Relaxed structures: W2MoSi6

One point defect at a time was put into W2MoSi6: W-on-Mo antisite; W vacancy; Mo-on-W antisite. The perfect cell has 36 atoms. Its lattice was held, and the atoms relaxed.

A neutral Mo-on-W antisite in W2MoSi6 (C222), 36-atom cell, relaxed in PBEsol (VASP):
36
Lattice="-4.5756 0 -6.5935 4.5756 0 -6.5935 4.5756 -7.9334 0" pbc="T T T"
Si 3.451 -7.284 -10.992
Si 3.418 -4.617 -10.994
Si 1.159 -3.318 -10.993
Si 1.128 -0.646 -10.995
Si 5.707 -7.278 -8.79
W 3.434 -5.949 -8.79
Si 1.161 -4.614 -8.788
Si 3.418 -3.318 -8.787
W 1.146 -1.981 -8.79
Si -1.127 -0.648 -8.787
Mo 2.287 -7.932 -6.595
Mo 6.864 -7.931 -6.592
Si 0.004 -6.633 -6.591
Si 4.575 -6.637 -6.592
Si 2.284 -5.267 -6.591
Si 6.864 -5.263 -6.592
Mo 0.001 -3.968 -6.595
Mo 4.575 -3.969 -6.592
Si -2.289 -2.674 -6.593
Si 2.288 -2.673 -6.594
Si 0.002 -1.292 -6.593
Si 4.575 -1.294 -6.594
Si 3.446 -7.283 -4.4
Mo 1.144 -5.95 -4.398
W 5.719 -5.95 -4.395
Si 3.413 -4.616 -4.398
Si 1.16 -3.321 -4.402
W -1.144 -1.983 -4.4
W 3.432 -1.983 -4.397
Si 1.128 -0.649 -4.4
Si 5.702 -7.286 -2.194
W 3.43 -5.951 -2.197
Si 1.156 -4.622 -2.196
Si 3.415 -3.318 -2.193
W 1.142 -1.986 -2.196
Si -1.13 -0.649 -2.194
